Relaxed structures: SrCaPtAu

In SrCaPtAu, every Au atom was replaced by Cu or Zn. Each began in the structure of SrCaPtAu, and the atoms and the lattice relaxed within its symmetry.

SrCaPtAu (F-43m), relaxed in SG4 (VASP):
{"group": "F-43m", "cell": {"a": 7.206}, "sites": [["Au", "4d", 0.25, 0.25, 0.75], ["Ca", "4b", 0, 0, 0.5], ["Pt", "4c", 0.25, 0.25, 0.25], ["Sr", "4a", 0, 0, 0]]}

SrCaPtAu (F-43m), relaxed in LAK (VASP):
{"group": "F-43m", "cell": {"a": 7.443}, "sites": [["Au", "4d", 0.25, 0.25, 0.75], ["Ca", "4b", 0, 0, 0.5], ["Pt", "4c", 0.25, 0.25, 0.25], ["Sr", "4a", 0, 0, 0]]}

SrCaPtAu (F-43m), relaxed in HSE06 (our DFT code):
{"group": "F-43m", "cell": {"a": 7.332}, "sites": [["Au", "4d", 0.25, 0.25, 0.75], ["Ca", "4b", 0, 0, 0.5], ["Pt", "4c", 0.25, 0.25, 0.25], ["Sr", "4a", 0, 0, 0]]}

SrCaPtAu (F-43m), relaxed in HISS+SOC (our DFT code):
{"group": "F-43m", "cell": {"a": 7.323}, "sites": [["Au", "4d", 0.25, 0.25, 0.75], ["Ca", "4b", 0, 0, 0.5], ["Pt", "4c", 0.25, 0.25, 0.25], ["Sr", "4a", 0, 0, 0]]}

SrCaPtAu (F-43m), relaxed in BLYP (SIESTA):
{"group": "F-43m", "cell": {"a": 7.462}, "sites": [["Au", "4d", 0.25, 0.25, 0.75], ["Ca", "4b", 0, 0, 0.5], ["Pt", "4c", 0.25, 0.25, 0.25], ["Sr", "4a", 0, 0, 0]]}

SrCaPtCu (F-43m), relaxed in PBEsol (our DFT code):
{"group": "F-43m", "cell": {"a": 7.111}, "sites": [["Ca", "4b", 0, 0, 0.5], ["Cu", "4d", 0.25, 0.25, 0.75], ["Pt", "4c", 0.25, 0.25, 0.25], ["Sr", "4a", 0, 0, 0]]}

SrCaPtCu (F-43m), relaxed in SG4 (VASP):
{"group": "F-43m", "cell": {"a": 7.132}, "sites": [["Ca", "4b", 0, 0, 0.5], ["Cu", "4d", 0.25, 0.25, 0.75], ["Pt", "4c", 0.25, 0.25, 0.25], ["Sr", "4a", 0, 0, 0]]}

SrCaPtCu (F-43m), relaxed in LAK (VASP):
{"group": "F-43m", "cell": {"a": 7.337}, "sites": [["Ca", "4b", 0, 0, 0.5], ["Cu", "4d", 0.25, 0.25, 0.75], ["Pt", "4c", 0.25, 0.25, 0.25], ["Sr", "4a", 0, 0, 0]]}

SrCaPtCu (F-43m), relaxed in HSE06 (our DFT code):
{"group": "F-43m", "cell": {"a": 7.272}, "sites": [["Ca", "4b", 0, 0, 0.5], ["Cu", "4d", 0.25, 0.25, 0.75], ["Pt", "4c", 0.25, 0.25, 0.25], ["Sr", "4a", 0, 0, 0]]}

SrCaPtCu (F-43m), relaxed in HISS+SOC (our DFT code):
{"group": "F-43m", "cell": {"a": 7.279}, "sites": [["Ca", "4b", 0, 0, 0.5], ["Cu", "4d", 0.25, 0.25, 0.75], ["Pt", "4c", 0.25, 0.25, 0.25], ["Sr", "4a", 0, 0, 0]]}

SrCaPtCu (F-43m), relaxed in BLYP (SIESTA):
{"group": "F-43m", "cell": {"a": 7.373}, "sites": [["Ca", "4b", 0, 0, 0.5], ["Cu", "4d", 0.25, 0.25, 0.75], ["Pt", "4c", 0.25, 0.25, 0.25], ["Sr", "4a", 0, 0, 0]]}

SrCaPtZn (F-43m), relaxed in PBEsol (our DFT code):
{"group": "F-43m", "cell": {"a": 7.202}, "sites": [["Ca", "4b", 0, 0, 0.5], ["Pt", "4c", 0.25, 0.25, 0.25], ["Sr", "4a", 0, 0, 0], ["Zn", "4d", 0.25, 0.25, 0.75]]}

SrCaPtZn (F-43m), relaxed in SG4 (VASP):
{"group": "F-43m", "cell": {"a": 7.221}, "sites": [["Ca", "4b", 0, 0, 0.5], ["Pt", "4c", 0.25, 0.25, 0.25], ["Sr", "4a", 0, 0, 0], ["Zn", "4d", 0.25, 0.25, 0.75]]}

SrCaPtZn (F-43m), relaxed in LAK (VASP):
{"group": "F-43m", "cell": {"a": 7.419}, "sites": [["Ca", "4b", 0, 0, 0.5], ["Pt", "4c", 0.25, 0.25, 0.25], ["Sr", "4a", 0, 0, 0], ["Zn", "4d", 0.25, 0.25, 0.75]]}

SrCaPtZn (F-43m), relaxed in HSE06 (our DFT code):
{"group": "F-43m", "cell": {"a": 7.36}, "sites": [["Ca", "4b", 0, 0, 0.5], ["Pt", "4c", 0.25, 0.25, 0.25], ["Sr", "4a", 0, 0, 0], ["Zn", "4d", 0.25, 0.25, 0.75]]}

SrCaPtZn (F-43m), relaxed in HISS+SOC (our DFT code):
{"group": "F-43m", "cell": {"a": 7.355}, "sites": [["Ca", "4b", 0, 0, 0.5], ["Pt", "4c", 0.25, 0.25, 0.25], ["Sr", "4a", 0, 0, 0], ["Zn", "4d", 0.25, 0.25, 0.75]]}

SrCaPtZn (F-43m), relaxed in BLYP (SIESTA):
{"group": "F-43m", "cell": {"a": 7.454}, "sites": [["Ca", "4b", 0, 0, 0.5], ["Pt", "4c", 0.25, 0.25, 0.25], ["Sr", "4a", 0, 0, 0], ["Zn", "4d", 0.25, 0.25, 0.75]]}

SrCaPtCu (F-43m), held on the lattice of SrCaPtAu, relaxed in r2SCAN (our DFT code):
{"group": "F-43m", "cell": {"a": 7.28}, "sites": [["Ca", "4b", 0, 0, 0.5], ["Cu", "4d", 0.25, 0.25, 0.75], ["Pt", "4c", 0.25, 0.25, 0.25], ["Sr", "4a", 0, 0, 0]]}

SrCaPtCu (F-43m), held on the lattice of SrCaPtAu, relaxed in PBEsol (our DFT code):
{"group": "F-43m", "cell": {"a": 7.193}, "sites": [["Ca", "4b", 0, 0, 0.5], ["Cu", "4d", 0.25, 0.25, 0.75], ["Pt", "4c", 0.25, 0.25, 0.25], ["Sr", "4a", 0, 0, 0]]}

SrCaPtCu (F-43m), held on the lattice of SrCaPtAu, relaxed in SG4 (VASP):
{"group": "F-43m", "cell": {"a": 7.206}, "sites": [["Ca", "4b", 0, 0, 0.5], ["Cu", "4d", 0.25, 0.25, 0.75], ["Pt", "4c", 0.25, 0.25, 0.25], ["Sr", "4a", 0, 0, 0]]}

SrCaPtCu (F-43m), held on the lattice of SrCaPtAu, relaxed in LAK (VASP):
{"group": "F-43m", "cell": {"a": 7.444}, "sites": [["Ca", "4b", 0, 0, 0.5], ["Cu", "4d", 0.25, 0.25, 0.75], ["Pt", "4c", 0.25, 0.25, 0.25], ["Sr", "4a", 0, 0, 0]]}

SrCaPtCu (F-43m), held on the lattice of SrCaPtAu, relaxed in HSE06 (our DFT code):
{"group": "F-43m", "cell": {"a": 7.332}, "sites": [["Ca", "4b", 0, 0, 0.5], ["Cu", "4d", 0.25, 0.25, 0.75], ["Pt", "4c", 0.25, 0.25, 0.25], ["Sr", "4a", 0, 0, 0]]}

SrCaPtCu (F-43m), held on the lattice of SrCaPtAu, relaxed in HISS+SOC (our DFT code):
{"group": "F-43m", "cell": {"a": 7.323}, "sites": [["Ca", "4b", 0, 0, 0.5], ["Cu", "4d", 0.25, 0.25, 0.75], ["Pt", "4c", 0.25, 0.25, 0.25], ["Sr", "4a", 0, 0, 0]]}

SrCaPtCu (F-43m), held on the lattice of SrCaPtAu, relaxed in BLYP (SIESTA):
{"group": "F-43m", "cell": {"a": 7.461}, "sites": [["Ca", "4b", 0, 0, 0.5], ["Cu", "4d", 0.25, 0.25, 0.75], ["Pt", "4c", 0.25, 0.25, 0.25], ["Sr", "4a", 0, 0, 0]]}
